Relaxed structures: GaAlN2

In GaAlN2, every Ga atom was replaced by B or Sc. Each began in the structure of GaAlN2, and the atoms and the lattice relaxed within its symmetry.

GaAlN2 (P-6m2), unstable to distortion according to a learned potential, relaxed in PBE (VASP):
{"group": "P-6m2", "cell": {"a": 3.321, "c": 4.52}, "sites": [["Al", "1a", 0, 0, 0], ["Ga", "1d", "1/3", "2/3", 0.5], ["N", "1b", 0, 0, 0.5], ["N", "1c", "1/3", "2/3", 0]]}

GaAlN2 (P-6m2), unstable to distortion according to a learned potential, relaxed in rSCAN (GPAW):
{"group": "P-6m2", "cell": {"a": 3.337, "c": 4.37}, "sites": [["Al", "1a", 0, 0, 0], ["Ga", "1d", "1/3", "2/3", 0.5], ["N", "1b", 0, 0, 0.5], ["N", "1c", "1/3", "2/3", 0]]}

BAlN2 (P-6m2), unstable to distortion according to a learned potential, relaxed in PBE (VASP):
{"group": "P-6m2", "cell": {"a": 2.898, "c": 5.622}, "sites": [["Al", "1a", 0, 0, 0], ["B", "1d", "1/3", "2/3", 0.5], ["N", "1b", 0, 0, 0.5], ["N", "1c", "1/3", "2/3", 0]]}

BAlN2 (P-6m2), unstable to distortion according to a learned potential, relaxed in rSCAN (GPAW):
{"group": "P-6m2", "cell": {"a": 2.889, "c": 5.35}, "sites": [["Al", "1a", 0, 0, 0], ["B", "1d", "1/3", "2/3", 0.5], ["N", "1b", 0, 0, 0.5], ["N", "1c", "1/3", "2/3", 0]]}

ScAlN2 (P-6m2), unstable to distortion according to a learned potential, relaxed in PBE (VASP):
{"group": "P-6m2", "cell": {"a": 3.545, "c": 4.384}, "sites": [["Al", "1a", 0, 0, 0], ["N", "1b", 0, 0, 0.5], ["N", "1c", "1/3", "2/3", 0], ["Sc", "1d", "1/3", "2/3", 0.5]]}

ScAlN2 (P-6m2), unstable to distortion according to a learned potential, relaxed in rSCAN (GPAW):
{"group": "P-6m2", "cell": {"a": 3.516, "c": 4.345}, "sites": [["Al", "1a", 0, 0, 0], ["N", "1b", 0, 0, 0.5], ["N", "1c", "1/3", "2/3", 0], ["Sc", "1d", "1/3", "2/3", 0.5]]}

ScAlN2 (P-6m2), held on the lattice of GaAlN2, relaxed in PBE (VASP):
{"group": "P-6m2", "cell": {"a": 3.321, "c": 4.52}, "sites": [["Al", "1a", 0, 0, 0], ["N", "1b", 0, 0, 0.5], ["N", "1c", "1/3", "2/3", 0], ["Sc", "1d", "1/3", "2/3", 0.5]]}

ScAlN2 (P-6m2), held on the lattice of GaAlN2, relaxed in PBEsol (Quantum ESPRESSO):
{"group": "P-6m2", "cell": {"a": 3.309, "c": 4.427}, "sites": [["Al", "1a", 0, 0, 0], ["N", "1b", 0, 0, 0.5], ["N", "1c", "1/3", "2/3", 0], ["Sc", "1d", "1/3", "2/3", 0.5]]}

ScAlN2 (P-6m2), held on the lattice of GaAlN2, relaxed in rSCAN (GPAW):
{"group": "P-6m2", "cell": {"a": 3.337, "c": 4.37}, "sites": [["Al", "1a", 0, 0, 0], ["N", "1b", 0, 0, 0.5], ["N", "1c", "1/3", "2/3", 0], ["Sc", "1d", "1/3", "2/3", 0.5]]}
